Relaxed structures: WMoS2Te2

Shear strain was applied to WMoS2Te2 between [1-100] and [11-20]. The strain is the decrease of the right angle between them, in hundredths of a radian. Only the atoms relaxed in the strained cells.

WMoS2Te2 (P3m1), +2.25% shear strain between [1-100] and [11-20], relaxed in rev-vdW-DF2 (VASP):
6
Lattice="2.9188 1.7069 0 -2.8812 1.6417 0 0 0 13.2773" pbc="T T T"
Te -0.947 1.65 1.742
Mo 0.986 1.681 3.652
S -0.947 1.65 5.131
S 0.985 1.699 8.138
W -0.948 1.668 9.626
Te 0.985 1.698 11.544

WMoS2Te2 (P3m1), +4.5% shear strain between [1-100] and [11-20], relaxed in rev-vdW-DF2 (VASP):
6
Lattice="2.9377 1.7396 0 -2.8623 1.6091 0 0 0 13.2773" pbc="T T T"
Te -0.927 1.629 1.742
Mo 1.005 1.69 3.652
S -0.927 1.628 5.131
S 1.002 1.722 8.138
W -0.93 1.658 9.625
Te 1.002 1.719 11.543

WMoS2Te2 (P3m1), +6.75% shear strain between [1-100] and [11-20], relaxed in rev-vdW-DF2 (VASP):
6
Lattice="2.9565 1.7722 0 -2.8435 1.5764 0 0 0 13.2773" pbc="T T T"
Te -0.907 1.607 1.743
Mo 1.025 1.699 3.653
S -0.907 1.605 5.13
S 1.02 1.745 8.138
W -0.912 1.649 9.624
Te 1.02 1.741 11.542
